Crystal record: YCuSn2S4 (P2/m)

This crystal was built from YAgSn2S4 (P2/m) by replacing Ag by Cu.

How was it computed?
The geometry is from r2SCAN (VASP, 500 eV cutoff) under symmetry constraints. Single-point runs followed with the hybrid HSE06 (VASP). Values from PBEsol (VASP) follow a separate relaxation.

Computing times, on virtual CPUs of a shared Intel Xeon server
Method | k-points | One run
r2SCAN (VASP) | 4×6×4 | 6.7 min on 2 CPUs
PBEsol (VASP) | 4×6×4 | 2.9 min on 1 CPU
M11 (VASP) | 2×4×2 | 5.4 min on 8 CPUs
HSE06 (VASP) | 3×4×3 | 7.2 min on 16 CPUs
One run is the wall time to compute the 8-atom cell from scratch, at fixed geometry with those k-points, plus any analysis of its bands, orbitals and charges, which differs between methods. Semilocal runs correct the energies, forces and stresses of HSE06 (VASP) for a coarse k-mesh, and a single run's time leaves them out.

A machine-learned potential finds that this structure, once disturbed, distorts and gains at least 52 meV per atom. The formation energy's elemental references include the S8 molecule. The HSE06 k-mesh is coarse, which can put its gap about 0.1 eV off.

Where are the atoms?
data_YCuSn2S4
_symmetry_space_group_name_H-M 'P2/m'
_symmetry_Int_Tables_number 10
_cell_length_a 6.689
_cell_length_b 3.945
_cell_length_c 7.071
_cell_angle_alpha 90
_cell_angle_beta 109.26
_cell_angle_gamma 90
loop_
_atom_site_label
_atom_site_fract_x
_atom_site_fract_y
_atom_site_fract_z
S1 0.7476 0 0.2291
S2 0.2313 0.5 0.2195
Y1 0.5 0.5 0
Cu1 0 0 0
Sn1 0 0.5 0.5
Sn2 0.5 0 0.5

What does the calculation predict?
Method | Band gap (eV) | Formation energy (eV/atom) | Volume per atom (Å³) | Harmonic-mean electron mass (m_e)
r2SCAN | 0.67 | −0.861 | 22.02 | 0.577
HSE06 | 1.11 | n/a | n/a | n/a
PBEsol | 0.29 | −0.797 | 21.16 | n/a

In r2SCAN the gap is indirect; the valence edge is mainly Cu d and S p; the conduction edge is mainly Y d and Sn p. M11 typically makes a semiconductor's gap 4.2 eV too wide. The hybrid M11 in the program VASP disagrees on the band gap, giving 4.96 eV.

What is known of its stability?
At 0 K, the machine-learned potential SevenNet-l3i5 finds it unstable, with imaginary vibration at the zone centre (down to 101i cm⁻¹).